Relaxed structures: In2Te3

In a sheet of In2Te3, one In atom in 14 (site 1 of 2) was replaced by Al or Sn. All runs used one cell of 35 atoms, in which the atoms and the in-plane lattice relaxed.

A sheet of In2Te3, relaxed in PBEsol (our DFT code):
35
Lattice="-10.6292 3.8151 0 2.1891 -11.1795 0 0 0 20.2543" pbc="T T F"
Te -4.522 -7.555 6.592
Te -0.28 -7.593 6.592
Te -2.424 -3.854 6.592
Te -6.666 -3.816 6.592
Te -0.325 -0.153 6.592
Te -8.81 -0.077 6.592
Te -4.568 -0.115 6.592
In -2.477 -8.849 8.039
In -8.863 -5.072 8.039
In -4.62 -5.11 8.039
In -0.378 -5.148 8.039
In -6.764 -1.371 8.039
In -2.522 -1.409 8.039
In -8.908 2.368 8.039
Te -1.92 -6.988 10.121
Te -6.163 -6.95 10.121
Te 0.178 -3.287 10.121
Te -8.307 -3.211 10.121
Te -4.064 -3.249 10.121
Te -6.208 0.49 10.121
Te -1.965 0.453 10.121
In -3.86 -6.654 12.203
In 0.382 -6.692 12.203
In -8.103 -6.616 12.203
In -1.762 -2.953 12.203
In -6.004 -2.915 12.203
In -8.148 0.824 12.203
In -3.906 0.786 12.203
Te 0.464 -9.098 13.653
Te -1.68 -5.358 13.653
Te -5.923 -5.321 13.653
Te -8.067 -1.581 13.653
Te -3.824 -1.619 13.653
Te -5.968 2.12 13.653
Te -10.211 2.158 13.653

A sheet of In2Te3, relaxed in r2SCAN (our DFT code):
35
Lattice="-10.9072 3.7203 0 2.0851 -11.3513 0 0 0 20.2543" pbc="T T F"
Te 1.482 -10.939 6.447
Te -5.049 -7.192 6.447
Te -0.672 -7.165 6.447
Te -7.203 -3.417 6.447
Te -2.826 -3.39 6.447
Te -9.356 0.358 6.447
Te -4.98 0.385 6.447
In -2.921 -8.485 7.813
In 1.455 -8.458 7.813
In -5.075 -4.71 7.813
In -0.698 -4.683 7.813
In -7.229 -0.935 7.813
In -2.852 -0.908 7.813
In -9.383 2.839 7.813
Te -6.545 -7.297 10.167
Te -2.168 -7.269 10.167
Te -8.699 -3.522 10.167
Te -4.322 -3.495 10.167
Te 0.054 -3.467 10.167
Te -6.476 0.28 10.167
Te -2.1 0.307 10.167
In -8.179 -7.359 12.399
In -3.802 -7.332 12.399
In 0.575 -7.305 12.399
In -5.956 -3.557 12.399
In -1.579 -3.53 12.399
In -8.11 0.217 12.399
In -3.733 0.245 12.399
Te 0.626 -9.778 13.782
Te -5.905 -6.03 13.782
Te -1.528 -6.003 13.782
Te -8.059 -2.256 13.782
Te -3.682 -2.229 13.782
Te -10.212 1.519 13.782
Te -5.836 1.546 13.782

A sheet of In2Te3, relaxed in HSE12 (VASP):
35
Lattice="-10.8622 3.6879 0 2.0714 -11.2686 0 0 0 20.2543" pbc="T T F"
Te 1.412 -10.833 6.474
Te -5.091 -7.116 6.474
Te -0.732 -7.087 6.474
Te -7.235 -3.37 6.474
Te -2.875 -3.34 6.474
Te -9.378 0.377 6.474
Te -5.019 0.406 6.474
In -2.981 -8.401 7.83
In 1.379 -8.372 7.83
In -5.124 -4.654 7.83
In -0.765 -4.625 7.83
In -7.268 -0.908 7.83
In -2.908 -0.879 7.83
In -9.411 2.839 7.83
Te -6.519 -7.237 10.15
Te -2.16 -7.208 10.15
Te -8.663 -3.491 10.15
Te -4.303 -3.461 10.15
Te 0.056 -3.432 10.15
Te -6.447 0.285 10.15
Te -2.088 0.314 10.15
In -8.089 -7.338 12.394
In -3.73 -7.309 12.394
In 0.629 -7.28 12.394
In -5.874 -3.563 12.394
In -1.514 -3.533 12.394
In -8.017 0.184 12.394
In -3.658 0.213 12.394
Te 0.681 -9.741 13.76
Te -5.822 -6.024 13.76
Te -1.463 -5.995 13.76
Te -7.966 -2.277 13.76
Te -3.606 -2.248 13.76
Te -10.109 1.469 13.76
Te -5.75 1.498 13.76

Al substituting for In (site 1 of 2) in a sheet of In2Te3, 1 in 14, relaxed in PBEsol (our DFT code):
35
Lattice="-10.8011 3.6828 0 2.0854 -11.178 0 0 0 20.2543" pbc="T T F"
Te 1.068 -10.243 6.438
Te -1.124 -6.484 6.378
Te -7.563 -2.78 6.366
Te -3.258 -2.781 6.423
Te -9.732 0.988 6.45
Te -5.376 0.967 6.364
Te -5.507 -6.532 6.503
In 0.987 -7.753 7.729
In -7.621 -0.331 7.742
In -3.348 -7.781 7.785
In -5.503 -4.05 7.814
In -1.157 -4.054 7.793
In -3.311 -0.314 7.776
In -7.716 -7.811 7.976
Te -8.565 -3.391 10.049
Te -2.109 -7.087 10.108
Te -4.254 -3.382 10.142
Te 0.089 -3.359 10.112
Te -6.361 0.359 10.053
Te -2.052 0.357 10.096
Te -6.491 -7.148 10.329
In -3.311 -7.798 12.444
In 1.05 -7.812 12.39
In -3.207 -0.383 12.446
In -7.561 -0.309 12.408
In -5.47 -4.09 12.468
In -1.092 -4.052 12.461
Al -7.54 -7.77 12.576
Te 1.198 -10.283 13.757
Te -5.451 -6.568 13.849
Te -1.031 -6.531 13.806
Te -7.565 -2.766 13.796
Te -5.302 0.923 13.811
Te -9.643 1.038 13.764
Te -3.204 -2.821 13.854

Al substituting for In (site 1 of 2) in a sheet of In2Te3, 1 in 14, relaxed in r2SCAN (our DFT code):
35
Lattice="-10.9636 3.7049 0 2.0925 -11.3163 0 0 0 20.2543" pbc="T T F"
Te -7.685 -2.819 6.346
Te -5.455 0.98 6.338
Te 1.066 -10.345 6.4
Te -1.144 -6.56 6.353
Te -3.307 -2.809 6.38
Te -9.869 0.98 6.411
Te -5.585 -6.61 6.459
In -3.399 -7.868 7.732
In 1.003 -7.83 7.69
In -1.165 -4.084 7.727
In -7.722 -0.331 7.697
In -3.339 -0.306 7.708
In -5.576 -4.095 7.75
In -7.827 -7.904 7.889
Te -2.234 -7.227 10.116
Te -8.787 -3.492 10.07
Te -4.402 -3.479 10.138
Te 0.004 -3.445 10.109
Te -6.532 0.3 10.07
Te -2.161 0.314 10.091
Te -6.691 -7.301 10.31
In -3.348 -7.904 12.511
In 1.078 -7.898 12.471
In -5.539 -4.144 12.525
In -1.092 -4.099 12.517
In -3.232 -0.387 12.5
In -7.655 -0.325 12.479
Al -7.656 -7.882 12.609
Te 1.216 -10.42 13.781
Te -1.05 -6.609 13.849
Te -7.667 -2.819 13.844
Te -9.78 1.04 13.787
Te -5.547 -6.669 13.862
Te -3.244 -2.863 13.882
Te -5.363 0.921 13.854

Al substituting for In (site 1 of 2) in a sheet of In2Te3, 1 in 14, relaxed in HSE12 (VASP):
35
Lattice="-10.889 3.6769 0 2.0745 -11.2417 0 0 0 20.2543" pbc="T T F"
Te 1.055 -10.283 6.433
Te -1.137 -6.521 6.388
Te -7.631 -2.809 6.382
Te -3.283 -2.796 6.417
Te -9.801 0.964 6.443
Te -5.415 0.965 6.375
Te -5.548 -6.573 6.491
In 0.991 -7.787 7.717
In -7.674 -0.341 7.726
In -3.318 -0.313 7.741
In -3.382 -7.826 7.757
In -5.541 -4.079 7.779
In -1.16 -4.065 7.758
In -7.782 -7.865 7.909
Te -2.204 -7.173 10.114
Te -8.713 -3.463 10.07
Te -4.355 -3.453 10.141
Te 0.023 -3.414 10.111
Te -6.471 0.302 10.072
Te -2.124 0.315 10.096
Te -6.631 -7.248 10.3
In 1.057 -7.845 12.442
In -3.344 -7.851 12.48
In -5.515 -4.12 12.497
In -1.096 -4.07 12.491
In -3.22 -0.382 12.477
In -7.616 -0.323 12.453
Al -7.619 -7.833 12.575
Te 1.199 -10.344 13.751
Te -5.521 -6.624 13.828
Te -1.053 -6.562 13.812
Te -7.623 -2.799 13.809
Te -3.23 -2.841 13.848
Te -5.334 0.92 13.82
Te -9.72 1.035 13.757

Al substituting for In (site 1 of 2) in a sheet of In2Te3, 1 in 14, relaxed in HSE06 (VASP):
35
Lattice="-10.928 3.6881 0 2.0802 -11.2811 0 0 0 20.2543" pbc="T T F"
Te 1.056 -10.318 6.424
Te -1.144 -6.541 6.376
Te -7.66 -2.818 6.37
Te -3.298 -2.807 6.407
Te -9.84 0.97 6.436
Te -5.435 0.971 6.362
Te -5.573 -6.595 6.485
In -3.396 -7.851 7.75
In 0.992 -7.811 7.706
In -7.702 -0.34 7.714
In -3.332 -0.314 7.732
In -5.564 -4.092 7.776
In -1.167 -4.078 7.753
In -7.814 -7.891 7.909
Te -2.213 -7.197 10.113
Te -8.747 -3.477 10.066
Te -4.373 -3.463 10.144
Te 0.021 -3.427 10.114
Te -6.494 0.301 10.067
Te -2.133 0.317 10.094
Te -6.655 -7.274 10.306
In 1.061 -7.876 12.446
In -3.355 -7.882 12.484
In -5.533 -4.137 12.508
In -1.098 -4.086 12.502
In -3.229 -0.387 12.482
In -7.643 -0.328 12.456
Al -7.647 -7.864 12.585
Te 1.203 -10.383 13.76
Te -5.54 -6.652 13.838
Te -1.057 -6.59 13.821
Te -7.652 -2.812 13.817
Te -5.352 0.919 13.826
Te -9.752 1.035 13.767
Te -3.24 -2.852 13.861

Sn substituting for In (site 1 of 2) in a sheet of In2Te3, 1 in 14, relaxed in PBEsol (our DFT code):
35
Lattice="-10.5128 3.7265 0 2.0934 -11.1276 0 0 0 20.2543" pbc="T T F"
Te -0.079 -0.254 6.459
Te -4.296 -0.249 6.473
Te -4.15 -7.706 6.566
Te -2.213 -4.016 6.637
Te -8.408 -0.291 6.609
Te -6.326 -3.999 6.698
Te -0.07 -7.678 6.751
In -2.206 -1.505 7.915
In -8.481 2.235 7.873
In -8.45 -5.313 8.108
In -0.058 -5.186 8.058
In -6.279 -1.53 8.067
In -2.18 -9.041 8.186
In -4.271 -5.345 8.201
Te -6.171 -6.975 9.997
Te -2.156 0.527 9.958
Te 0.072 -3.203 10.078
Te -4.142 -3.145 10.126
Te -6.193 0.475 10.124
Te -2.14 -6.85 10.157
Te -8.342 -3.377 10.253
Sn -8.343 -6.296 11.978
In -8.337 0.875 12.143
In 0.046 -6.595 12.225
In -6.172 -2.872 12.24
In -2.028 -2.879 12.161
In -4.118 0.743 12.235
In -4.034 -6.592 12.302
Te 0.079 -1.372 13.465
Te -8.312 -1.511 13.636
Te 0.036 -8.999 13.709
Te -6.176 -5.298 13.681
Te -1.943 -5.196 13.749
Te -6.201 2.109 13.683
Te -4.082 -1.595 13.757
